Relaxed structures: Fe

In pure Fe, one Fe atom in 36 was replaced by Nb or Ta. All runs used one cell of 36 atoms, in which the atoms and the lattice relaxed.

Nb substituting for Fe in Fe (P63/mmc), 1 in 36, spin-polarized, relaxed in r2SCAN:
{"group": "P-6m2", "cell": {"a": 7.616, "c": 8.822}, "sites": [["Fe", "1b", 0, 0, 0.5], ["Fe", "1c", "1/3", "2/3", 0], ["Fe", "1d", "1/3", "2/3", 0.5], ["Fe", "1e", "2/3", "1/3", 0], ["Fe", "1f", "2/3", "1/3", 0.5], ["Fe", "6l", 0.0019, 0.343, 0], ["Fe", "6m", 0.3343, 0.0007, 0.5], ["Fe", "6n", 0.1115, 0.5558, 0.2509], ["Fe", "6n", 0.1144, 0.2289, 0.2555], ["Fe", "6n", 0.4422, 0.2211, 0.2481], ["Nb", "1a", 0, 0, 0]]}

Nb substituting for Fe in Fe (P63/mmc), 1 in 36, spin-polarized, relaxed in PBEsol (doubtful):
{"group": "P-6m2", "cell": {"a": 7.338, "c": 7.77}, "sites": [["Fe", "1b", 0, 0, 0.5], ["Fe", "1c", "1/3", "2/3", 0], ["Fe", "1d", "1/3", "2/3", 0.5], ["Fe", "1e", "2/3", "1/3", 0], ["Fe", "1f", "2/3", "1/3", 0.5], ["Fe", "6l", 0.0001, 0.3412, 0], ["Fe", "6m", 0.3372, 0.0029, 0.5], ["Fe", "6n", 0.1103, 0.5552, 0.2514], ["Fe", "6n", 0.1147, 0.2294, 0.2593], ["Fe", "6n", 0.4421, 0.2211, 0.2493], ["Nb", "1a", 0, 0, 0]]}

Ta substituting for Fe in Fe (P63/mmc), 1 in 36, spin-polarized, relaxed in r2SCAN:
{"group": "P-6m2", "cell": {"a": 7.617, "c": 8.818}, "sites": [["Fe", "1b", 0, 0, 0.5], ["Fe", "1c", "1/3", "2/3", 0], ["Fe", "1d", "1/3", "2/3", 0.5], ["Fe", "1e", "2/3", "1/3", 0], ["Fe", "1f", "2/3", "1/3", 0.5], ["Fe", "6l", 0.0019, 0.3427, 0], ["Fe", "6m", 0.3343, 0.0007, 0.5], ["Fe", "6n", 0.1117, 0.5558, 0.2507], ["Fe", "6n", 0.1138, 0.2276, 0.2548], ["Fe", "6n", 0.4424, 0.2212, 0.2482], ["Ta", "1a", 0, 0, 0]]}

Ta substituting for Fe in Fe (P63/mmc), 1 in 36, spin-polarized, relaxed in PBEsol (doubtful):
{"group": "P-6m2", "cell": {"a": 7.34, "c": 7.775}, "sites": [["Fe", "1b", 0, 0, 0.5], ["Fe", "1c", "1/3", "2/3", 0], ["Fe", "1d", "1/3", "2/3", 0.5], ["Fe", "1e", "2/3", "1/3", 0], ["Fe", "1f", "2/3", "1/3", 0.5], ["Fe", "6l", 0, 0.3412, 0], ["Fe", "6m", 0.3374, 0.003, 0.5], ["Fe", "6n", 0.1103, 0.5551, 0.2513], ["Fe", "6n", 0.1148, 0.2296, 0.2597], ["Fe", "6n", 0.4422, 0.2211, 0.2494], ["Ta", "1a", 0, 0, 0]]}
